Relaxed structures: IrSn

Films of IrSn with (10-10) faces were cut to different thicknesses. Each has the bulk's composition, and bare surfaces. The in-plane lattice was held at the bulk's, and all atoms relaxed.

The (10-10) surface of IrSn (P63/mmc), 3.5 Å film, relaxed in PBEsol (VASP):
4
Lattice="3.9844 0 0 0 5.5918 0 0 0 15.3004" pbc="T T F"
Sn 0 1.398 6.773
Ir 1.992 0 7.65
Ir 1.992 2.796 7.65
Sn 0 4.194 8.527

The (10-10) surface of IrSn (P63/mmc), 6.9 Å film, relaxed in PBEsol (VASP):
8
Lattice="3.9844 0 0 0 5.5918 0 0 0 18.7511" pbc="T T F"
Sn 0 1.398 6.811
Ir 1.992 2.894 7.618
Ir 1.992 5.494 7.618
Sn 0 4.194 8.926
Sn 1.992 1.398 9.825
Ir 0 0.098 11.133
Ir 0 2.698 11.133
Sn 1.992 4.194 11.94

The (10-10) surface of IrSn (P63/mmc), 10.4 Å film, relaxed in PBEsol (VASP):
12
Lattice="3.9844 0 0 0 5.5918 0 0 0 22.2017" pbc="T T F"
Sn 0 1.398 6.813
Ir 1.992 2.87 7.631
Ir 1.992 5.518 7.631
Sn 0 4.194 8.826
Sn 1.992 1.398 9.88
Ir 0 0 11.101
Ir 0 2.796 11.101
Sn 1.992 4.194 12.322
Sn 0 1.398 13.376
Ir 1.992 0.074 14.571
Ir 1.992 2.722 14.571
Sn 0 4.194 15.389

The (10-10) surface of IrSn (P63/mmc), 13.8 Å film, relaxed in PBEsol (VASP):
16
Lattice="3.9844 0 0 0 5.5918 0 0 0 25.6524" pbc="T T F"
Sn 0 1.398 6.815
Ir 1.992 2.882 7.626
Ir 1.992 5.505 7.626
Sn 0 4.194 8.865
Sn 1.992 1.398 9.859
Ir 0 0.036 11.124
Ir 0 2.76 11.124
Sn 1.992 4.194 12.201
Sn 0 1.398 13.452
Ir 1.992 2.832 14.528
Ir 1.992 5.556 14.528
Sn 0 4.194 15.794
Sn 1.992 1.398 16.787
Ir 0 0.086 18.026
Ir 0 2.71 18.026
Sn 1.992 4.194 18.837
